Relaxed structures from a DFT study of SnO2 (P42/mnm) with Nb on 3.12% of the Sn sites (8.6×10²⁰ cm⁻³); periodic array of neutral dopants, at the undoped r2SCAN lattice

They can include metastable forms, forms that only their symmetry keeps from distorting, and reference structures, such as a clean host or a free molecule. Many lattices were held, and may come from another functional.

A doped cell (1 Nb, 64 O and 31 Sn atoms, net moment 0.5 μB), relaxed in r2SCAN on the undoped crystal's lattice:
96
Lattice="9.5187 0 6.4018 0 9.5187 6.4018 -9.5187 0 6.4018" pbc="T T T"
Nb 0 0 0
O -0.911 0.911 1.567
Sn -4.759 0 3.201
Sn 0 0 3.212
Sn 4.759 0 3.201
O -3.298 1.449 3.199
O 1.453 1.453 3.194
O -1.449 3.298 3.199
Sn 0 4.759 3.201
O -5.694 0.921 4.805
O -0.926 0.926 4.804
O 3.835 0.924 4.799
Sn -2.38 2.38 4.802
Sn 2.379 2.379 4.802
O 0.924 3.835 4.799
O -0.921 5.694 4.805
Sn 0 0 6.402
Sn 4.757 0.003 6.402
O -8.093 1.425 6.402
O -3.309 1.457 6.402
O 1.455 1.455 6.402
O 6.216 1.454 6.402
O -6.221 3.298 6.402
O -1.457 3.309 6.402
O 3.304 3.304 6.402
Sn -4.759 4.759 6.402
Sn 0.003 4.757 6.402
Sn 4.759 4.759 6.402
O -3.298 6.221 6.402
O 1.454 6.216 6.402
O -1.425 8.093 6.402
O -5.694 0.921 7.998
O -0.926 0.926 8
O 3.835 0.924 8.004
Sn -7.135 2.384 8.006
Sn -2.38 2.38 8.001
Sn 2.379 2.379 8.002
Sn 7.137 2.382 8.001
O -3.835 3.835 8.002
O 0.924 3.835 8.004
O 5.684 3.834 8.003
O -5.683 5.683 8.002
O -0.921 5.694 7.998
O 3.834 5.684 8.003
Sn -2.384 7.135 8.006
Sn 2.382 7.137 8.001
O 0.911 8.608 7.969
Sn 0 0 9.591
O -3.298 1.449 9.605
O 1.453 1.453 9.61
O -6.214 3.304 9.604
O -1.449 3.298 9.605
O 3.304 3.304 9.602
Sn -4.759 4.759 9.604
Sn 0 4.759 9.603
Sn 4.759 4.759 9.601
O -3.304 6.214 9.604
O 1.449 6.221 9.6
O 6.214 6.214 9.602
O -1.453 8.066 9.595
O 3.298 8.069 9.6
O -0.911 0.911 11.236
Sn -2.382 2.382 11.204
Sn 2.384 2.384 11.2
O -3.834 3.834 11.203
O 0.921 3.825 11.207
O 5.683 3.835 11.204
O -5.684 5.684 11.203
O -0.924 5.684 11.201
O 3.835 5.683 11.204
Sn -7.137 7.137 11.204
Sn -2.379 7.139 11.204
Sn 2.38 7.138 11.204
Sn 7.135 7.135 11.2
O -3.835 8.595 11.201
O 0.926 8.593 11.206
O 5.694 8.598 11.207
O -1.454 3.302 12.804
Sn -0.003 4.762 12.804
O -3.304 6.215 12.804
O 1.457 6.21 12.804
O -6.216 8.065 12.804
O -1.455 8.064 12.804
O 3.309 8.062 12.804
Sn -4.757 9.516 12.804
O 0.921 3.825 14.4
O -0.924 5.684 14.406
Sn -2.379 7.139 14.403
Sn 2.38 7.138 14.403
O -3.835 8.595 14.406
O 0.926 8.593 14.401
O 5.694 8.598 14.4
O 1.449 6.221 16.007
O -1.453 8.066 16.012
O 3.298 8.069 16.007
O 0.911 8.608 17.638
